Relaxed structures: In3NAs2

In In3NAs2, every In atom was replaced by Al or Ga. Each began in the structure of In3NAs2, and the atoms and the lattice relaxed within its symmetry.

In3NAs2 (P3m1), relaxed in PBEsol+D3(BJ) (GPAW):
{"group": "P3m1", "cell": {"a": 3.98, "c": 19.929}, "sites": [["As", "1a", 0, 0, 0.0978], ["As", "1a", 0, 0, 0.647], ["As", "1b", "1/3", "2/3", 0.2811], ["As", "1c", "2/3", "1/3", 0.4642], ["In", "1a", 0, 0, 0.5185], ["In", "1a", 0, 0, 0.966], ["In", "1b", "1/3", "2/3", 0.1514], ["In", "1b", "1/3", "2/3", 0.7026], ["In", "1c", "2/3", "1/3", 0.335], ["In", "1c", "2/3", "1/3", 0.8345], ["N", "1b", "1/3", "2/3", 0.8098], ["N", "1c", "2/3", "1/3", 0.9419]]}

In3NAs2 (P3m1), relaxed in SG4 (VASP):
{"group": "P3m1", "cell": {"a": 4.02, "c": 20.112}, "sites": [["As", "1a", 0, 0, 0.0979], ["As", "1a", 0, 0, 0.6473], ["As", "1b", "1/3", "2/3", 0.2812], ["As", "1c", "2/3", "1/3", 0.4644], ["In", "1a", 0, 0, 0.5186], ["In", "1a", 0, 0, 0.9659], ["In", "1b", "1/3", "2/3", 0.1512], ["In", "1b", "1/3", "2/3", 0.7028], ["In", "1c", "2/3", "1/3", 0.3349], ["In", "1c", "2/3", "1/3", 0.8346], ["N", "1b", "1/3", "2/3", 0.8097], ["N", "1c", "2/3", "1/3", 0.9415]]}

Al3NAs2 (P3m1), unstable to distortion according to a learned potential, relaxed in r2SCAN (our DFT code):
{"group": "P3m1", "cell": {"a": 3.721, "c": 18.379}, "sites": [["Al", "1a", 0, 0, 0.5196], ["Al", "1a", 0, 0, 0.9644], ["Al", "1b", "1/3", "2/3", 0.1488], ["Al", "1b", "1/3", "2/3", 0.7061], ["Al", "1c", "2/3", "1/3", 0.3342], ["Al", "1c", "2/3", "1/3", 0.836], ["As", "1a", 0, 0, 0.0961], ["As", "1a", 0, 0, 0.6515], ["As", "1b", "1/3", "2/3", 0.2811], ["As", "1c", "2/3", "1/3", 0.4664], ["N", "1b", "1/3", "2/3", 0.8085], ["N", "1c", "2/3", "1/3", 0.9373]]}

Al3NAs2 (P3m1), unstable to distortion according to a learned potential, relaxed in PBEsol (our DFT code):
{"group": "P3m1", "cell": {"a": 3.711, "c": 18.425}, "sites": [["Al", "1a", 0, 0, 0.5202], ["Al", "1a", 0, 0, 0.9633], ["Al", "1b", "1/3", "2/3", 0.1485], ["Al", "1b", "1/3", "2/3", 0.7072], ["Al", "1c", "2/3", "1/3", 0.3343], ["Al", "1c", "2/3", "1/3", 0.8358], ["As", "1a", 0, 0, 0.0951], ["As", "1a", 0, 0, 0.6518], ["As", "1b", "1/3", "2/3", 0.2805], ["As", "1c", "2/3", "1/3", 0.4662], ["N", "1b", "1/3", "2/3", 0.8096], ["N", "1c", "2/3", "1/3", 0.9373]]}

Al3NAs2 (P3m1), unstable to distortion according to a learned potential, relaxed in SG4 (VASP):
{"group": "P3m1", "cell": {"a": 3.701, "c": 18.426}, "sites": [["Al", "1a", 0, 0, 0.5208], ["Al", "1a", 0, 0, 0.9625], ["Al", "1b", "1/3", "2/3", 0.1483], ["Al", "1b", "1/3", "2/3", 0.7081], ["Al", "1c", "2/3", "1/3", 0.3345], ["Al", "1c", "2/3", "1/3", 0.8357], ["As", "1a", 0, 0, 0.0942], ["As", "1a", 0, 0, 0.6522], ["As", "1b", "1/3", "2/3", 0.2801], ["As", "1c", "2/3", "1/3", 0.4662], ["N", "1b", "1/3", "2/3", 0.8103], ["N", "1c", "2/3", "1/3", 0.9371]]}

Al3NAs2 (P3m1), unstable to distortion according to a learned potential, relaxed in HSE06 (our DFT code):
{"group": "P3m1", "cell": {"a": 3.721, "c": 18.347}, "sites": [["Al", "1a", 0, 0, 0.5196], ["Al", "1a", 0, 0, 0.9643], ["Al", "1b", "1/3", "2/3", 0.1488], ["Al", "1b", "1/3", "2/3", 0.706], ["Al", "1c", "2/3", "1/3", 0.3343], ["Al", "1c", "2/3", "1/3", 0.8355], ["As", "1a", 0, 0, 0.0958], ["As", "1a", 0, 0, 0.6522], ["As", "1b", "1/3", "2/3", 0.2811], ["As", "1c", "2/3", "1/3", 0.4668], ["N", "1b", "1/3", "2/3", 0.8086], ["N", "1c", "2/3", "1/3", 0.9369]]}

Ga3NAs2 (P3m1), unstable to distortion according to a learned potential, relaxed in r2SCAN (our DFT code):
{"group": "P3m1", "cell": {"a": 3.76, "c": 18.387}, "sites": [["As", "1a", 0, 0, 0.1001], ["As", "1a", 0, 0, 0.6486], ["As", "1b", "1/3", "2/3", 0.2827], ["As", "1c", "2/3", "1/3", 0.4657], ["Ga", "1a", 0, 0, 0.5172], ["Ga", "1a", 0, 0, 0.9675], ["Ga", "1b", "1/3", "2/3", 0.1505], ["Ga", "1b", "1/3", "2/3", 0.7014], ["Ga", "1c", "2/3", "1/3", 0.3338], ["Ga", "1c", "2/3", "1/3", 0.8353], ["N", "1b", "1/3", "2/3", 0.8071], ["N", "1c", "2/3", "1/3", 0.94]]}

Ga3NAs2 (P3m1), unstable to distortion according to a learned potential, relaxed in PBEsol (our DFT code):
{"group": "P3m1", "cell": {"a": 3.747, "c": 18.44}, "sites": [["As", "1a", 0, 0, 0.0994], ["As", "1a", 0, 0, 0.6485], ["As", "1b", "1/3", "2/3", 0.2822], ["As", "1c", "2/3", "1/3", 0.4655], ["Ga", "1a", 0, 0, 0.5178], ["Ga", "1a", 0, 0, 0.9664], ["Ga", "1b", "1/3", "2/3", 0.1504], ["Ga", "1b", "1/3", "2/3", 0.7027], ["Ga", "1c", "2/3", "1/3", 0.334], ["Ga", "1c", "2/3", "1/3", 0.8355], ["N", "1b", "1/3", "2/3", 0.8076], ["N", "1c", "2/3", "1/3", 0.9401]]}

Ga3NAs2 (P3m1), unstable to distortion according to a learned potential, relaxed in PBEsol+D3(BJ) (GPAW):
{"group": "P3m1", "cell": {"a": 3.728, "c": 18.467}, "sites": [["As", "1a", 0, 0, 0.0984], ["As", "1a", 0, 0, 0.6481], ["As", "1b", "1/3", "2/3", 0.2817], ["As", "1c", "2/3", "1/3", 0.4651], ["Ga", "1a", 0, 0, 0.5179], ["Ga", "1a", 0, 0, 0.966], ["Ga", "1b", "1/3", "2/3", 0.1506], ["Ga", "1b", "1/3", "2/3", 0.7027], ["Ga", "1c", "2/3", "1/3", 0.3343], ["Ga", "1c", "2/3", "1/3", 0.8351], ["N", "1b", "1/3", "2/3", 0.809], ["N", "1c", "2/3", "1/3", 0.9412]]}

Ga3NAs2 (P3m1), unstable to distortion according to a learned potential, relaxed in SG4 (VASP):
{"group": "P3m1", "cell": {"a": 3.74, "c": 18.437}, "sites": [["As", "1a", 0, 0, 0.0988], ["As", "1a", 0, 0, 0.6487], ["As", "1b", "1/3", "2/3", 0.282], ["As", "1c", "2/3", "1/3", 0.4655], ["Ga", "1a", 0, 0, 0.5182], ["Ga", "1a", 0, 0, 0.9659], ["Ga", "1b", "1/3", "2/3", 0.1503], ["Ga", "1b", "1/3", "2/3", 0.7033], ["Ga", "1c", "2/3", "1/3", 0.3341], ["Ga", "1c", "2/3", "1/3", 0.8354], ["N", "1b", "1/3", "2/3", 0.808], ["N", "1c", "2/3", "1/3", 0.9399]]}

Ga3NAs2 (P3m1), unstable to distortion according to a learned potential, relaxed in CAM-B3LYP (our DFT code):
{"group": "P3m1", "cell": {"a": 3.763, "c": 18.331}, "sites": [["As", "1a", 0, 0, 0.1008], ["As", "1a", 0, 0, 0.6486], ["As", "1b", "1/3", "2/3", 0.2831], ["As", "1c", "2/3", "1/3", 0.466], ["Ga", "1a", 0, 0, 0.5165], ["Ga", "1a", 0, 0, 0.969], ["Ga", "1b", "1/3", "2/3", 0.1511], ["Ga", "1b", "1/3", "2/3", 0.6996], ["Ga", "1c", "2/3", "1/3", 0.3338], ["Ga", "1c", "2/3", "1/3", 0.8353], ["N", "1b", "1/3", "2/3", 0.806], ["N", "1c", "2/3", "1/3", 0.9401]]}
